Relaxed structures: Ag12NiIn3

A uniaxial stress strained Ag12NiIn3 along [001]. Positive strain is tensile. The atoms and the rest of the lattice relaxed, so that the only stress is the imposed one.

Ag12NiIn3 (P4/mmm), -2.4% uniaxial strain along [001], relaxed in r2SCAN (VASP):
{"group": "P4/mmm", "cell": {"a": 4.225, "c": 15.808}, "sites": [["Ag", "1c", 0.5, 0.5, 0], ["Ag", "1d", 0.5, 0.5, 0.5], ["Ag", "2h", 0.5, 0.5, 0.2411], ["Ag", "4i", 0, 0.5, 0.1116], ["Ag", "4i", 0, 0.5, 0.3696], ["In", "1b", 0, 0, 0.5], ["In", "2g", 0, 0, 0.238], ["Ni", "1a", 0, 0, 0]]}

Ag12NiIn3 (P4/mmm), -2.4% uniaxial strain along [001], relaxed in PBEsol (VASP):
{"group": "P4/mmm", "cell": {"a": 4.172, "c": 15.643}, "sites": [["Ag", "1c", 0.5, 0.5, 0], ["Ag", "1d", 0.5, 0.5, 0.5], ["Ag", "2h", 0.5, 0.5, 0.2412], ["Ag", "4i", 0, 0.5, 0.1121], ["Ag", "4i", 0, 0.5, 0.3697], ["In", "1b", 0, 0, 0.5], ["In", "2g", 0, 0, 0.2383], ["Ni", "1a", 0, 0, 0]]}

Ag12NiIn3 (P4/mmm), -1.2% uniaxial strain along [001], relaxed in r2SCAN (VASP):
{"group": "P4/mmm", "cell": {"a": 4.199, "c": 16.003}, "sites": [["Ag", "1c", 0.5, 0.5, 0], ["Ag", "1d", 0.5, 0.5, 0.5], ["Ag", "2h", 0.5, 0.5, 0.2414], ["Ag", "4i", 0, 0.5, 0.1118], ["Ag", "4i", 0, 0.5, 0.3698], ["In", "1b", 0, 0, 0.5], ["In", "2g", 0, 0, 0.2383], ["Ni", "1a", 0, 0, 0]]}

Ag12NiIn3 (P4/mmm), -1.2% uniaxial strain along [001], relaxed in PBEsol (VASP):
{"group": "P4/mmm", "cell": {"a": 4.148, "c": 15.835}, "sites": [["Ag", "1c", 0.5, 0.5, 0], ["Ag", "1d", 0.5, 0.5, 0.5], ["Ag", "2h", 0.5, 0.5, 0.2416], ["Ag", "4i", 0, 0.5, 0.1124], ["Ag", "4i", 0, 0.5, 0.37], ["In", "1b", 0, 0, 0.5], ["In", "2g", 0, 0, 0.2387], ["Ni", "1a", 0, 0, 0]]}

Ag12NiIn3 (P4/mmm), +1.2% uniaxial strain along [001], relaxed in r2SCAN (VASP):
{"group": "P4/mmm", "cell": {"a": 4.155, "c": 16.392}, "sites": [["Ag", "1c", 0.5, 0.5, 0], ["Ag", "1d", 0.5, 0.5, 0.5], ["Ag", "2h", 0.5, 0.5, 0.2422], ["Ag", "4i", 0, 0.5, 0.1122], ["Ag", "4i", 0, 0.5, 0.3704], ["In", "1b", 0, 0, 0.5], ["In", "2g", 0, 0, 0.239], ["Ni", "1a", 0, 0, 0]]}

Ag12NiIn3 (P4/mmm), +1.2% uniaxial strain along [001], relaxed in PBEsol (VASP):
{"group": "P4/mmm", "cell": {"a": 4.105, "c": 16.22}, "sites": [["Ag", "1c", 0.5, 0.5, 0], ["Ag", "1d", 0.5, 0.5, 0.5], ["Ag", "2h", 0.5, 0.5, 0.2424], ["Ag", "4i", 0, 0.5, 0.1129], ["Ag", "4i", 0, 0.5, 0.3705], ["In", "1b", 0, 0, 0.5], ["In", "2g", 0, 0, 0.2394], ["Ni", "1a", 0, 0, 0]]}

Ag12NiIn3 (P4/mmm), +2.4% uniaxial strain along [001], relaxed in r2SCAN (VASP):
{"group": "P4/mmm", "cell": {"a": 4.136, "c": 16.586}, "sites": [["Ag", "1c", 0.5, 0.5, 0], ["Ag", "1d", 0.5, 0.5, 0.5], ["Ag", "2h", 0.5, 0.5, 0.2426], ["Ag", "4i", 0, 0.5, 0.1124], ["Ag", "4i", 0, 0.5, 0.3706], ["In", "1b", 0, 0, 0.5], ["In", "2g", 0, 0, 0.2392], ["Ni", "1a", 0, 0, 0]]}

Ag12NiIn3 (P4/mmm), +2.4% uniaxial strain along [001], relaxed in PBEsol (VASP):
{"group": "P4/mmm", "cell": {"a": 4.085, "c": 16.412}, "sites": [["Ag", "1c", 0.5, 0.5, 0], ["Ag", "1d", 0.5, 0.5, 0.5], ["Ag", "2h", 0.5, 0.5, 0.2428], ["Ag", "4i", 0, 0.5, 0.1131], ["Ag", "4i", 0, 0.5, 0.3708], ["In", "1b", 0, 0, 0.5], ["In", "2g", 0, 0, 0.2397], ["Ni", "1a", 0, 0, 0]]}

Ag12NiIn3 (P4/mmm), +2.4% uniaxial strain along [001], other dimensions held, relaxed in r2SCAN (VASP):
{"group": "P4/mmm", "cell": {"a": 4.177, "c": 16.586}, "sites": [["Ag", "1c", 0.5, 0.5, 0], ["Ag", "1d", 0.5, 0.5, 0.5], ["Ag", "2h", 0.5, 0.5, 0.2422], ["Ag", "4i", 0, 0.5, 0.1118], ["Ag", "4i", 0, 0.5, 0.3703], ["In", "1b", 0, 0, 0.5], ["In", "2g", 0, 0, 0.2386], ["Ni", "1a", 0, 0, 0]]}

Ag12NiIn3 (P4/mmm), +2.4% uniaxial strain along [001], other dimensions held, relaxed in PBEsol (VASP):
{"group": "P4/mmm", "cell": {"a": 4.126, "c": 16.412}, "sites": [["Ag", "1c", 0.5, 0.5, 0], ["Ag", "1d", 0.5, 0.5, 0.5], ["Ag", "2h", 0.5, 0.5, 0.2424], ["Ag", "4i", 0, 0.5, 0.1125], ["Ag", "4i", 0, 0.5, 0.3705], ["In", "1b", 0, 0, 0.5], ["In", "2g", 0, 0, 0.2391], ["Ni", "1a", 0, 0, 0]]}
